BaSrP4O12 (P2/m)

This crystal was modelled from BaSrSb4O12 (P2/m; itself made from SrSb2O6 by substitution) by replacing Sb by P.

GPAW relaxed the cell in PBEsol, with GPAW's PBE PAW data sets, plane waves to 800 eV, Gaussian smearing of 0.02 eV. That geometry also served for the hybrid PBE0@PBE (GPAW) and r2SCAN (VASP). A copy was also relaxed with the machine-learned potential MACE-MPA-0+D3(BJ).

Computing times, on virtual CPUs of a shared server
Method | k-points | One run
PBEsol (GPAW) | 4×2×4 | 2.9 min on 4 CPUs
r2SCAN (VASP) | 4×2×4 | not given
PBE0@PBE (GPAW) | 2×1×2 | 53 s on 4 CPUs
MACE-MPA-0+D3(BJ) | n/a | under 1 s on 1 CPU
One run is the wall time to compute the 18-atom cell from scratch, at fixed geometry with those k-points, plus any analysis of its bands, orbitals and charges, which differs between methods.

The formation energy's elemental references include orthorhombic P. In PBEsol, the valence edge lies off the points of symmetry and was only roughly located, which at times puts the hole mass 10% or more off.

Monoclinic, P2/m (No. 10), with a = 4.585 Å, b = 7.944 Å, c = 5.652 Å, β = 90.1°
O 4o (0.193, 0.195, 0.332), 2m (0.608, 0, 0.328), 4o (0.308, 0.309, 0.676), 2n (0.118, 1/2, 0.329)
Sr 1e (1/2, 1/2, 0)
P 2k (0, 0.335, 1/2), 2l (1/2, 0.168, 1/2)
Ba 1a (0, 0, 0)

Ba has 6 O at 2.58 to 2.59 Å; Sr has 6 O at 2.54 to 2.56 Å; P has 6 O at 1.71 to 1.74 Å.

At 0 K, MACE-MPA-0+D3(BJ) finds no imaginary vibration in a supercell of 72 atoms.

Property | Method and value
Band gap (eV) | PBEsol gives 5.21, PBE0@PBE gives 7.85, r2SCAN gives 5.84
Formation energy (eV/atom) | PBEsol gives −2.393, MACE-MPA-0+D3(BJ) gives −2.496
Volume per atom (Å³) | PBEsol gives 11.44, MACE-MPA-0+D3(BJ) gives 11.31
Bulk modulus (GPa) | MACE-MPA-0+D3(BJ) gives 141
Harmonic-mean electron mass (m_e) | PBEsol gives 0.536
Harmonic-mean hole mass (m_e) | PBEsol gives 2.83

In PBEsol the gap is indirect; the valence edge is mainly O p.